Relaxed structures: Fe2TiO5

Films of Fe2TiO5 with (001) faces were cut to different thicknesses. Each has the bulk's composition, and bare surfaces. The in-plane lattice was held at the bulk's, and all atoms relaxed.

Fe2TiO5 (Cmcm), spin-polarized, not the ground state, relaxed in PBE (Quantum ESPRESSO):
{"group": "Cmcm", "cell": {"a": 3.731, "b": 10.011, "c": 10.137}, "sites": [["Fe", "8f", 0, 0.1367, 0.0591], ["O", "4c", 0, 0.2584, 0.25], ["O", "8f", 0, 0.0464, 0.6195], ["O", "8f", 0, 0.3055, 0.5819], ["Ti", "4c", 0, 0.1812, 0.75]]}

The (001) surface of Fe2TiO5 (Cmcm), 5.1 Å film, spin-polarized, not the ground state, relaxed in PBE (Quantum ESPRESSO):
8
Lattice="3.7307 0 0 -1.8654 5.0055 0 0 0 16.8679" pbc="T T F"
O 1.865 4.565 6.989
O 1.865 1.681 7.052
Fe 0 1.332 7.173
O 0 2.868 8.434
Ti 1.865 3.462 8.434
Fe 0 1.332 9.695
O 1.865 1.681 9.816
O 1.865 4.565 9.879

The (001) surface of Fe2TiO5 (Cmcm), 10.1 Å film, spin-polarized, not the ground state, relaxed in PBE (Quantum ESPRESSO):
16
Lattice="3.7307 0 0 -1.8654 5.0055 0 0 0 21.9334" pbc="T T F"
O 1.865 2.021 6.623
Fe 0 1.534 6.798
O 1.865 4.743 7.094
O 0 2.762 8.347
Ti 1.865 3.404 8.275
O 1.865 4.598 9.747
O 1.865 1.983 10.105
Fe 0 1.413 10.471
Fe 1.865 3.592 11.462
O 0 3.022 11.828
O 0 0.408 12.186
O 1.865 2.244 13.586
Ti 0 1.602 13.658
O 0 0.262 14.839
Fe 1.865 3.472 15.135
O 0 2.984 15.311

The (001) surface of Fe2TiO5 (Cmcm), 15.2 Å film, spin-polarized, not the ground state, relaxed in PBE (Quantum ESPRESSO):
24
Lattice="3.7307 0 0 -1.8654 5.0055 0 0 0 26.9988" pbc="T T F"
O 1.865 1.925 6.634
Fe 0 1.433 6.801
O 1.865 4.645 7.099
Ti 1.865 3.309 8.294
O 0 2.66 8.361
O 1.865 4.524 9.745
O 1.865 1.921 10.096
Fe 0 1.345 10.406
Fe 1.865 3.569 11.514
O 0 2.995 11.79
O 0 0.398 12.172
Ti 0 1.746 13.499
O 1.865 2.335 13.499
O 0 0.398 14.827
O 0 2.995 15.209
Fe 1.865 3.569 15.485
Fe 0 1.345 16.593
O 1.865 1.921 16.903
O 1.865 4.524 17.253
O 0 2.66 18.638
Ti 1.865 3.309 18.705
O 1.865 4.645 19.899
Fe 0 1.433 20.198
O 1.865 1.925 20.365
